Tetragonal Zr5Hg from first principles

Zr5Hg was built from Zr5Zn (P4/mmm) by replacing Zn by Hg.

Method
We optimised the atoms and lattice with plane-wave r2SCAN in our DFT code, keeping the symmetry. For comparison we relaxed it with the hybrid HSE06 (our DFT code), PBEsol (our DFT code) and the machine-learned potential MACE-MPA-0.

Computing times, on virtual CPUs of a shared AMD EPYC server
Method | k-points | One run
r2SCAN (our DFT code) | 11×11×3 | 36 s on 1 CPU
r2SCAN (VASP) | 11×11×3 | not given
PBEsol (our DFT code) | 11×11×3 | 22 s on 1 CPU
MS-PBEl (VASP) | 11×11×3 | not given
r2SCAN+SOC (our DFT code) | 11×11×3 | 74 s on 1 CPU
HSE06 (our DFT code) | 9×9×3 | 39 s on 4 CPUs
HISS (our DFT code) | 9×9×3 | 41 s on 4 CPUs
MACE-MPA-0 | n/a | under 1 s on 1 CPU
One run is the wall time to compute the 6-atom cell from scratch, at fixed geometry with those k-points, plus any analysis of its bands, orbitals and charges, which differs between methods.

HSE06 tends to make a metal's bands too wide and its moments too large, so a GGA is often nearer to measurement. The density of states is a broadened average over interpolated bands, and can be 20% or more from the value at the Fermi level itself.

Structure
data_Zr5Hg
_symmetry_space_group_name_H-M 'P4/mmm'
_symmetry_Int_Tables_number 123
_cell_length_a 3.196
_cell_length_b 3.196
_cell_length_c 13.328
_cell_angle_alpha 90
_cell_angle_beta 90
_cell_angle_gamma 90
loop_
_atom_site_label
_atom_site_fract_x
_atom_site_fract_y
_atom_site_fract_z
Hg1 0.5 0.5 0.5
Zr1 0 0 0
Zr2 0 0 0.3391
Zr3 0.5 0.5 0.1693

Stability
At 0 K, r2SCAN finds no imaginary vibration at the zone centre.

Properties
Formation energy (eV/atom): r2SCAN gives −0.080, HSE06 gives −0.070, PBEsol gives −0.111, MACE-MPA-0 gives −0.062
Volume per atom (Å³): r2SCAN gives 22.69, HSE06 gives 22.82, PBEsol gives 21.75, MACE-MPA-0 gives 22.79
Bulk modulus (GPa): HSE06 gives 95, PBEsol gives 102, MACE-MPA-0 gives 92
Density of states at E_F (states/eV per atom): r2SCAN gives 1.12, HSE06 gives 1.01, PBEsol gives 1.08
Shear modulus (GPa): PBEsol gives 36, MACE-MPA-0 gives 27
Debye temperature from elasticity (K): PBEsol gives 249, MACE-MPA-0 gives 219

It has no band gap in r2SCAN, and the states at the Fermi level are mainly Zr d. It has none in HSE06 or HISS either.